Crystal record: HfSiC2 (Pmm2)

This crystal was modelled from GeSiC2 (Pmm2; itself made from C by substitution) by replacing Ge by Hf.

Structure relaxed by PBEsol in the program GPAW. Also run on that structure: LAK (VASP).

Computing times, on virtual CPUs of a shared server
Method | k-points | One run
PBEsol (GPAW) | 10×14×7 | 1.7 min on 2 CPUs
LAK (VASP) | 10×14×7 | not given
One run is the wall time to compute the 4-atom cell from scratch, at fixed geometry with those k-points, plus any analysis of its bands, orbitals and charges, which differs between methods.

The cell's proportions changed by 32% as it relaxed. A machine-learned potential finds that this structure, once disturbed, distorts and gains at least 280 meV per atom. The density of states is a broadened average over interpolated bands, and can be 20% or more from the value at the Fermi level itself. The formation energy's elemental references include diamond-cubic C. The Fermi velocity is from interpolated bands, which at times puts it 10 to 20% too low.

The crystal is orthorhombic (Pmm2). Its primitive cell in POSCAR format:
HfSiC2
1.0
3.0433 0 0
0 2.6356 0
0 0 6.126
C Si Hf
2 1 1
Direct
0 0 0.9202
0 0.5 0.8005
0.5 0.5 0.5822
0.5 0 0.1972

Method | Formation energy (eV/atom) | Volume per atom (Å³) | Density of states at E_F (states/eV per atom) | Mean Fermi velocity (10⁵ m/s)
PBEsol | 0.403 | 12.28 | 0.37 | 6.0
LAK | n/a | n/a | 0.31 | 6.6

It has no band gap in PBEsol. PBE in the program VASP has no result, as its relaxation didn't settle in 14 steps. The machine-learned potential PET-OMat-S has no result, as it relaxes the parent to another structure.

In PBEsol it is unstable against its elements.